Relaxed structures: PbSnSe2

One point defect at a time was put into PbSnSe2: Sn-on-Pb antisite; H interstitial. The perfect cell has 32 atoms. Its lattice was held, and the atoms relaxed.

A neutral Sn-on-Pb antisite in PbSnSe2 (P4/nmm), 32-atom cell, relaxed in PBE (VASP):
{"group": "I4mm", "cell": {"a": 8.669, "c": 24.653}, "sites": [["Pb", "2a", 0, 0, 0.9389], ["Pb", "4b", 0, 0.5, 0.4385], ["Pb", "8c", 0.2499, 0.2499, 0.0628], ["Se", "2a", 0, 0, 0.0617], ["Se", "2a", 0, 0, 0.3095], ["Se", "2a", 0, 0, 0.5592], ["Se", "2a", 0, 0, 0.8085], ["Se", "4b", 0, 0.5, 0.063], ["Se", "4b", 0, 0.5, 0.3093], ["Se", "8c", 0.2473, 0.2473, 0.4356], ["Se", "8c", 0.2499, 0.2499, 0.6899], ["Sn", "2a", 0, 0, 0.1914], ["Sn", "2a", 0, 0, 0.44], ["Sn", "2a", 0, 0, 0.6908], ["Sn", "4b", 0, 0.5, 0.1899], ["Sn", "8c", 0.2494, 0.2494, 0.3115]]}

A neutral H interstitial in PbSnSe2 (P4/nmm), 32-atom cell, relaxed in PBE (VASP):
33
Lattice="0 8.6687 0 -8.6687 0 0 4.3343 4.3343 12.3265" pbc="T T T"
Pb -4.328 2.108 1.478
Pb -0.01 2.119 1.513
Se -6.518 4.313 1.541
Se -2.176 4.319 1.515
Pb -4.348 6.448 1.514
Pb -0.01 6.459 1.479
Se -2.178 8.641 1.501
Se -6.51 8.653 1.518
Se -4.094 1.976 4.577
Se -0.037 2.306 4.621
H -5.316 3.171 4.627
Sn -2.133 4.228 4.615
Sn -6.787 4.461 4.632
Se -4.392 6.599 4.622
Se -0.032 6.57 4.591
Sn -2.18 8.5 4.644
Sn -6.456 8.582 4.615
Se -2.191 4.389 7.602
Se 2.094 4.415 7.584
Se -2.218 8.729 7.615
Se 2.146 8.725 7.599
Sn -4.362 6.419 7.662
Sn -0.018 6.407 7.72
Sn -4.323 10.714 7.703
Sn -0.013 10.765 7.665
Pb -2.179 4.284 10.747
Se -4.356 6.487 10.683
Se -0.015 6.482 10.669
Pb 2.157 8.62 10.747
Se -4.348 10.815 10.658
Se -0.022 10.821 10.681
Pb 2.145 4.286 10.761
Pb -2.189 8.62 10.777
